Relaxed structures: Y2MnZrS6

Biaxial strain was applied to Y2MnZrS6 in the (10-10) plane. Positive strain is tensile. The atoms and the rest of the lattice relaxed, so that the only stress is the imposed one.

Y2MnZrS6 (R3), spin-polarized, relaxed in PBEsol (VASP):
{"group": "R3", "cell": {"a": 6.585, "c": 17.547}, "sites": [["Mn", "3a", 0, 0, 0.2007], ["S", "9b", 0.0438, 0.3472, 0.2695], ["S", "9b", 0.0509, 0.705, 0.7724], ["Y", "3a", 0, 0, 0.4963], ["Y", "3a", 0, 0, 0.9995], ["Zr", "3a", 0, 0, 0.6965]]}

Y2MnZrS6 (R3), -1.6% biaxial strain in the (10-10) plane, spin-polarized, relaxed in HSE06 (VASP):
10
Lattice="-5.8616 -3.2825 1.9588 -5.8616 3.2824 1.9586 -5.8611 0.0001 -3.9154" pbc="T T T"
Y -5.866 0.015 -3.89
S -9.879 -1.259 -2.168
S -6.982 1.085 -1.686
S -6.973 -2.006 -0.12
S -9.903 2.458 -0.061
Mn -14.003 0.018 -0.025
Y -8.865 -0.026 0.015
Zr -5.321 -0.001 -0.018
S -6.979 0.871 1.801
S -9.892 -1.154 2.245

Y2MnZrS6 (R3), -1.6% biaxial strain in the (10-10) plane, spin-polarized, relaxed in PBEsol (VASP):
10
Lattice="-5.7535 -3.2397 1.9289 -5.7535 3.2398 1.9291 -5.7598 -0.0001 -3.8767" pbc="T T T"
Y -5.787 0.02 -3.85
S -9.663 -1.263 -2.181
S -6.866 1.132 -1.667
S -6.85 -2.012 -0.185
S -9.687 2.457 -0.092
Mn -13.791 0.018 -0.037
Y -8.729 -0.035 0.007
Zr -5.232 -0.001 -0.026
S -6.861 0.828 1.822
S -9.672 -1.145 2.248

Y2MnZrS6 (R3), -1.6% biaxial strain in the (10-10) plane, spin-polarized, relaxed in r2SCAN (VASP):
10
Lattice="-5.8679 -3.2819 1.9591 -5.8679 3.2812 1.958 -5.8672 0.0007 -3.9144" pbc="T T T"
Y -5.88 0.017 -3.889
S -9.882 -1.262 -2.169
S -6.992 1.11 -1.687
S -6.983 -2.02 -0.139
S -9.909 2.459 -0.065
Mn -14.029 0.018 -0.026
Y -8.872 -0.028 0.016
Zr -5.324 -0.002 -0.018
S -6.989 0.863 1.824
S -9.895 -1.153 2.251

Y2MnZrS6 (R3), -0.8% biaxial strain in the (10-10) plane, spin-polarized, relaxed in HSE06 (VASP):
10
Lattice="-5.9091 -3.3088 1.9416 -5.9091 3.3095 1.9427 -5.9089 -0.0007 -3.8837" pbc="T T T"
S -9.972 -1.278 -2.147
Y -11.814 -3.303 -1.929
S -7.035 1.094 -1.681
S -7.031 -2.004 -0.118
S -9.984 2.472 -0.059
Mn -14.121 0.009 -0.012
Y -8.922 -0.013 0.006
Zr -5.368 0 -0.009
S -7.035 0.886 1.796
S -9.979 -1.172 2.214

Y2MnZrS6 (R3), -0.8% biaxial strain in the (10-10) plane, spin-polarized, relaxed in PBEsol (VASP):
10
Lattice="-5.8014 -3.2661 1.9149 -5.8014 3.2662 1.915 -5.8043 -0.0001 -3.8387" pbc="T T T"
Y -5.822 0.01 -3.825
S -9.753 -1.285 -2.15
S -6.918 1.141 -1.659
S -6.91 -2.008 -0.178
S -9.765 2.473 -0.081
Mn -13.91 0.008 -0.018
Y -8.784 -0.017 0.004
Zr -5.279 0 -0.013
S -6.915 0.841 1.822
S -9.758 -1.163 2.22

Y2MnZrS6 (R3), -0.8% biaxial strain in the (10-10) plane, spin-polarized, relaxed in r2SCAN (VASP):
10
Lattice="-5.9156 -3.3081 1.9416 -5.9156 3.3083 1.9419 -5.915 -0.0001 -3.8815" pbc="T T T"
Y -5.919 0.007 -3.869
S -9.975 -1.281 -2.147
S -7.046 1.118 -1.683
S -7.041 -2.018 -0.137
S -9.988 2.473 -0.063
Mn -14.15 0.01 -0.01
Y -8.928 -0.013 0.008
Zr -5.371 0 -0.009
S -7.044 0.876 1.82
S -9.981 -1.172 2.218

Y2MnZrS6 (R3), +0.8% biaxial strain in the (10-10) plane, spin-polarized, relaxed in HSE06 (VASP):
10
Lattice="-6.0039 -3.3625 1.9088 -6.0039 3.3626 1.9091 -6.0054 -0.0001 -3.823" pbc="T T T"
S -10.159 -1.311 -2.104
S -7.144 1.108 -1.672
S -7.148 -2 -0.115
S -10.146 2.501 -0.062
Mn -14.352 -0.008 0.009
Y -9.039 0.011 -0.009
Zr -5.462 0 0.007
S -7.146 0.916 1.784
S -10.151 -1.211 2.151
Y -11.985 -0.006 3.805

Y2MnZrS6 (R3), +0.8% biaxial strain in the (10-10) plane, spin-polarized, relaxed in PBEsol (VASP):
10
Lattice="-5.8967 -3.3189 1.8867 -5.8967 3.3187 1.8863 -5.8945 0.0002 -3.7663" pbc="T T T"
S -9.934 -1.326 -2.089
S -7.022 1.158 -1.644
S -7.029 -2.002 -0.164
S -9.922 2.504 -0.065
Mn -14.141 -0.008 0.016
Y -8.895 0.016 -0.004
Zr -5.372 0 0.012
S -7.024 0.869 1.82
Y -5.896 3.31 1.873
S -9.928 -1.202 2.162

Y2MnZrS6 (R3), +0.8% biaxial strain in the (10-10) plane, spin-polarized, relaxed in r2SCAN (VASP):
10
Lattice="-6.0101 -3.3612 1.9074 -6.0101 3.3618 1.9085 -6.0122 -0.0006 -3.8225" pbc="T T T"
S -10.164 -1.314 -2.104
S -7.156 1.132 -1.677
S -7.159 -2.016 -0.133
S -10.149 2.503 -0.065
Mn -14.377 -0.005 0.008
Y -9.046 0.011 -0.01
Zr -5.464 0.001 0.006
S -7.157 0.906 1.805
S -10.155 -1.21 2.152
Y -12.005 -0.007 3.804

Y2MnZrS6 (R3), +1.6% biaxial strain in the (10-10) plane, spin-polarized, relaxed in HSE06 (VASP):
10
Lattice="-6.0504 -3.389 1.8901 -6.0504 3.3894 1.8907 -6.0552 -0.0003 -3.7965" pbc="T T T"
S -10.255 -1.324 -2.087
S -7.199 1.115 -1.671
S -7.205 -2 -0.115
S -10.226 2.516 -0.069
Mn -14.462 -0.018 0.016
Y -9.099 0.021 -0.02
Zr -5.509 0.001 0.013
S -7.203 0.931 1.774
S -10.237 -1.231 2.115
Y -12.069 -0.011 3.755

Y2MnZrS6 (R3), +1.6% biaxial strain in the (10-10) plane, spin-polarized, relaxed in PBEsol (VASP):
10
Lattice="-5.944 -3.3453 1.8723 -5.944 3.3449 1.8715 -5.9404 0.0004 -3.7326" pbc="T T T"
S -10.027 -1.344 -2.06
S -7.074 1.166 -1.638
S -7.087 -1.999 -0.157
S -10.001 2.519 -0.059
Mn -14.254 -0.016 0.03
Y -8.952 0.029 -0.008
Zr -5.418 -0.001 0.022
S -7.08 0.884 1.816
S -10.013 -1.222 2.132
Y -11.878 -0.016 3.716

Y2MnZrS6 (R3), +1.6% biaxial strain in the (10-10) plane, spin-polarized, relaxed in r2SCAN (VASP):
10
Lattice="-6.0568 -3.3881 1.8893 -6.0568 3.3884 1.8899 -6.0619 -0.0003 -3.796" pbc="T T T"
S -10.26 -1.328 -2.087
S -7.211 1.138 -1.676
S -7.217 -2.015 -0.133
S -10.229 2.519 -0.072
Mn -14.486 -0.017 0.017
Y -9.106 0.022 -0.021
Zr -5.51 0.001 0.013
S -7.215 0.922 1.796
S -10.241 -1.229 2.116
Y -12.089 -0.013 3.753

Y2MnZrS6 (R3), +1.6% biaxial strain in the (10-10) plane, other dimensions held, spin-polarized, relaxed in HSE06 (VASP):
10
Lattice="-6.052 -3.3892 1.9259 -6.052 3.3892 1.9259 -6.052 0 -3.8519" pbc="T T T"
S -10.254 -1.313 -2.113
S -7.203 1.102 -1.682
S -7.206 -2.009 -0.103
S -10.239 2.515 -0.058
Mn -14.44 -0.009 0.014
Y -9.101 0.01 -0.005
Zr -5.502 0 0.008
S -7.204 0.927 1.788
S -10.248 -1.218 2.163
Y -12.072 -0.005 3.839

Y2MnZrS6 (R3), +1.6% biaxial strain in the (10-10) plane, other dimensions held, spin-polarized, relaxed in PBEsol (VASP):
10
Lattice="-5.9428 -3.3451 1.9009 -5.9428 3.3451 1.9009 -5.9428 0 -3.8018" pbc="T T T"
S -10.028 -1.328 -2.105
S -7.078 1.153 -1.658
S -7.083 -2.011 -0.157
S -10.014 2.515 -0.07
Mn -14.238 -0.008 0.012
Y -8.952 0.014 -0.007
Zr -5.41 0 0.009
S -7.08 0.881 1.819
S -10.021 -1.207 2.169
Y -11.876 -0.007 3.789

Y2MnZrS6 (R3), +1.6% biaxial strain in the (10-10) plane, other dimensions held, spin-polarized, relaxed in r2SCAN (VASP):
10
Lattice="-6.0585 -3.3882 1.9254 -6.0585 3.3882 1.9254 -6.0585 0 -3.8508" pbc="T T T"
S -10.258 -1.316 -2.112
S -7.215 1.125 -1.687
S -7.217 -2.024 -0.121
S -10.242 2.517 -0.06
Mn -14.466 -0.009 0.013
Y -9.108 0.011 -0.005
Zr -5.503 0 0.008
S -7.215 0.919 1.81
S -10.252 -1.216 2.165
Y -12.092 -0.006 3.838
